Monoclinic Cs2BiAsO4 from first principles

This crystal was derived from Cs2BiSbO4 (C2; itself made from CsBiO2 by substitution) by replacing Sb by As.

How was it computed?
Structure relaxed by PBE in the program Quantum ESPRESSO. Also run on that structure: the hybrid HSE06 (VASP). Relaxed separately: the machine-learned potential PET-OMat-S+D3(BJ).

Computing times, on virtual CPUs of a shared server
Method | k-points | One run
PBE (Quantum ESPRESSO) | 4×4×5 | 3.6 min on 2 CPUs
r2SCAN (VASP) | 4×4×5 | not given
HSE06 (VASP) | 3×3×3 | not given
PET-OMat-S+D3(BJ) | n/a | under 1 s on 1 CPU
One run is the wall time to compute the 8-atom cell from scratch, at fixed geometry with those k-points, plus any analysis of its bands, orbitals and charges, which differs between methods.

A machine-learned potential finds that this structure, once disturbed, distorts and gains at least 13 meV per atom. The HSE06 k-mesh misses a band edge, which was reached by a step of 0.23 eV along the PBE bands. Spin-orbit coupling is left out of the properties listed below, though the crystal holds Bi.

Where are the atoms?
The crystal is monoclinic (C2). Its primitive cell in POSCAR format:
Cs2BiAsO4
1.0
4.0941 -4.9195 0.0578
4.0941 4.9195 0.0578
-3.1068 0 4.8518
O As Cs Bi
4 1 2 1
Direct
0.1173 0.2297 0.9427
0.7703 0.8827 0.0573
0.2104 0.122 0.4738
0.878 0.7896 0.5262
0.9315 0.0685 0.5
0.3588 0.6412 0.5
0.6551 0.3449 0
0.0786 0.9214 0

What is known of its stability?
At 0 K, PET-OMat-S+D3(BJ) finds it unstable, with imaginary vibration at the zone centre (down to 82i cm⁻¹).

What does the calculation predict?
Property | Method and value
Band gap (eV) | PBE gives 2.33, HSE06 gives 3.36
Formation energy (eV/atom) | PBE gives −1.362
Volume per atom (Å³) | PBE gives 24.65, PET-OMat-S+D3(BJ) gives 23.32
Harmonic-mean electron mass (m_e) | PBE gives 0.877

In PBE the gap is indirect; the valence edge is mainly O p.